Relaxed structures: ZrHgS2

Films of ZrHgS2 with (11-20) faces were cut to different thicknesses. Each has the bulk's composition, and bare surfaces. Indices refer to the conventional cell of the ordered crystal (R-3m). The in-plane lattice was held at the bulk's, and all atoms relaxed.

ZrHgS2 (R-3m), relaxed in HSE06 (VASP):
{"group": "R-3m", "cell": {"a": 3.663, "c": 28.692}, "sites": [["Hg", "3a", 0, 0, 0], ["S", "6c", 0, 0, 0.2169], ["Zr", "3b", 0, 0, 0.5]]}

The (11-20) surface of ZrHgS2 (R-3m), 3.6 Å film, relaxed in HSE06 (VASP):
8
Lattice="9.7906 0.2157 0 -1.5075 6.1656 0 0 0 14.7896" pbc="T T F"
S 3.283 1.34 6.117
S 5 5.041 6.117
Hg -0.754 3.083 6.557
Zr 4.895 0.108 7.402
Zr 4.142 3.191 7.388
Hg 0 0 8.232
S 5.754 1.958 8.673
S 2.529 4.423 8.673

The (11-20) surface of ZrHgS2 (R-3m), 3.6 Å film, relaxed in PBEsol (VASP):
8
Lattice="8.7236 0.0049 0 -1.4728 6.0239 0 0 0 14.7896" pbc="T T F"
S 2.768 1.263 6.057
S 4.483 4.765 6.057
Hg -0.736 3.012 7.178
Zr 4.362 0.002 7.336
Zr 3.625 3.014 7.454
Hg 0 0 7.611
S 5.219 1.753 8.732
S 2.032 4.275 8.732

The (11-20) surface of ZrHgS2 (R-3m), 3.6 Å film, relaxed in r2SCAN (VASP):
8
Lattice="9.2045 0.0735 0 -1.5067 6.1624 0 0 0 14.7896" pbc="T T F"
S 2.992 1.262 6.1
S 4.706 4.974 6.1
Hg -0.753 3.081 6.828
Zr 4.602 0.037 7.41
Zr 3.849 3.118 7.38
Hg 0 0 7.961
S 5.459 1.893 8.69
S 2.239 4.343 8.69

The (11-20) surface of ZrHgS2 (R-3m), 5.4 Å film, relaxed in HSE06 (VASP):
12
Lattice="9.7906 0.2157 0 -1.5075 6.1656 0 0 0 16.5792" pbc="T T F"
S 3.219 1.776 6.34
S 5.064 4.605 6.34
Hg -0.754 3.083 6.54
Zr 4.895 0.108 6.639
Hg 0 0 8.29
S 6.106 1.463 8.29
Zr 4.142 3.191 8.29
S 2.177 4.918 8.29
Zr 4.895 0.108 9.941
Hg -0.754 3.083 10.039
S 3.219 1.776 10.239
S 5.064 4.605 10.239

The (11-20) surface of ZrHgS2 (R-3m), 5.4 Å film, relaxed in PBEsol (VASP):
12
Lattice="8.7236 0.0049 0 -1.4728 6.0239 0 0 0 16.5792" pbc="T T F"
S 2.633 1.638 6.376
S 4.617 4.391 6.376
Zr 4.362 0.002 6.639
Hg -0.736 3.012 6.728
Hg 0 0 8.29
S 5.589 1.32 8.29
Zr 3.625 3.014 8.29
S 1.662 4.709 8.29
Zr 4.362 0.002 9.94
Hg -0.736 3.012 9.852
S 2.633 1.638 10.203
S 4.617 4.391 10.203

The (11-20) surface of ZrHgS2 (R-3m), 5.4 Å film, relaxed in r2SCAN (VASP):
12
Lattice="9.2045 0.0735 0 -1.5067 6.1624 0 0 0 16.5792" pbc="T T F"
S 2.9 1.703 6.345
S 4.798 4.533 6.345
Zr 4.602 0.037 6.628
Hg -0.753 3.081 6.672
Hg 0 0 8.29
S 5.815 1.388 8.29
Zr 3.849 3.118 8.29
S 1.883 4.848 8.29
Hg -0.753 3.081 9.907
Zr 4.602 0.037 9.951
S 2.9 1.703 10.234
S 4.798 4.533 10.234

The (11-20) surface of ZrHgS2 (R-3m), 7.2 Å film, relaxed in HSE06 (VASP):
16
Lattice="9.7906 0.2157 0 -1.5075 6.1656 0 0 0 18.3689" pbc="T T F"
S 3.23 1.709 6.222
S 5.053 4.672 6.222
Hg -0.754 3.083 6.558
Zr 4.895 0.108 6.841
Zr 4.142 3.191 7.958
Hg 0 0 8.227
S 6.064 1.511 8.393
S 2.219 4.87 8.393
S 2.972 1.787 9.976
S 5.311 4.594 9.976
Hg -0.754 3.083 10.142
Zr 4.895 0.108 10.411
Zr 4.142 3.191 11.528
Hg 0 0 11.811
S 5.807 1.589 12.147
S 2.477 4.792 12.147

The (11-20) surface of ZrHgS2 (R-3m), 7.2 Å film, relaxed in PBEsol (VASP):
16
Lattice="8.7236 0.0049 0 -1.4728 6.0239 0 0 0 18.3689" pbc="T T F"
S 2.612 1.574 6.324
S 4.639 4.455 6.324
Zr 4.362 0.002 6.813
Hg -0.736 3.012 7.06
Hg 0 0 8.009
Zr 3.625 3.014 8.044
S 5.567 1.359 8.376
S 1.684 4.67 8.376
S 2.42 1.658 9.992
S 4.83 4.371 9.992
Zr 4.362 0.002 10.325
Hg -0.736 3.012 10.359
Hg 0 0 11.309
Zr 3.625 3.014 11.556
S 5.375 1.443 12.044
S 1.875 4.586 12.044

The (11-20) surface of ZrHgS2 (R-3m), 7.2 Å film, relaxed in r2SCAN (VASP):
16
Lattice="9.2045 0.0735 0 -1.5067 6.1624 0 0 0 18.3689" pbc="T T F"
S 2.899 1.638 6.24
S 4.799 4.598 6.24
Zr 4.602 0.037 6.813
Hg -0.753 3.081 6.848
Zr 3.849 3.118 7.969
Hg 0 0 8.15
S 5.779 1.433 8.378
S 1.919 4.803 8.378
S 2.673 1.722 9.991
S 5.025 4.514 9.991
Hg -0.753 3.081 10.218
Zr 4.602 0.037 10.4
Hg 0 0 11.521
Zr 3.849 3.118 11.555
S 5.552 1.516 12.129
S 2.146 4.719 12.129
